Hf2TiS4Se2 (C2/m)

The starting structure is that of HfS2 (P-3m1), with 1/3 of the Hf replaced by Ti and 1/3 of the S replaced by Se in one ordered arrangement.

HSE06+D3: hybrid DFT (VASP), gave the structure
G0W0@r2SCAN: many-body GW (VASP), at the HSE06+D3 geometry
r2SCAN+D3(BJ): meta-GGA DFT (VASP), relaxed for itself

Computing times, on virtual CPUs of a shared Intel Xeon server
Method | k-points | One run
HSE06+D3 (VASP) | 4×3×4 | 17 min on 16 CPUs
r2SCAN+D3(BJ) (VASP) | 7×4×7 | 2.2 min on 6 CPUs
HSE12s (VASP) | 4×2×4 | 11 min on 8 CPUs
G0W0@r2SCAN (VASP) | 6×4×6 | 2.3 h on 16 CPUs
One run is the wall time to compute the 9-atom cell from scratch, at fixed geometry with those k-points, plus any analysis of its bands, orbitals and charges, which differs between methods. Semilocal runs correct the energies, forces and stresses of HSE06+D3 (VASP) for a coarse k-mesh, and a single run's time leaves them out.

The G0W0@r2SCAN gap is rough, as its basis and k-mesh aren't fully converged. The formation energy's elemental references include the S8 molecule. HSE06+D3 (VASP): In tests on layered crystals, this functional mostly had a layer's own lattice within 1%, but put the layers 2 to 3% too far apart. The HSE06+D3 k-mesh is coarse, which can put its gap about 0.05 eV off. A review of the runs doubts the band gap from HSE12s (VASP), as the run may have ended in a false, metastable or unconverged electronic or spin state.

Method | Band gap (eV) | Formation energy (eV/atom) | Volume per atom (Å³) | Harmonic-mean electron mass (m_e)
HSE06+D3 | 1.02 | n/a | 22.65 | n/a
G0W0@r2SCAN | 1.21 | n/a | n/a | n/a
r2SCAN+D3(BJ) | 0.54 | −1.681 | 22.19 | 0.533

In HSE06+D3 the gap is indirect; the valence edge is mainly Se p and S p. Local-orbital LDA in the program SIESTA disagrees on the band gap, giving 0.18 eV. Rev-vdW-DF2 in the program VASP disagrees on the band gap, giving 0.18 eV.

At 0 K, the machine-learned potential SevenNet-0+D3(BJ) finds no imaginary vibration in a supercell of 72 atoms.

The crystal is monoclinic (C2/m). Its primitive cell in POSCAR format:
Hf2TiS4Se2
1.0
0 3.5892 0
0.0694 0 6.0946
9.3189 -1.7946 0.1126
S Ti Se Hf
4 1 2 2
Direct
0.894 0.7735 0.7881
0.106 0.2265 0.2119
0.7752 0.2379 0.5503
0.2248 0.7621 0.4497
0 0 0
0.447 0.2543 0.894
0.553 0.7457 0.106
0.3336 0.001 0.6673
0.6664 0.999 0.3327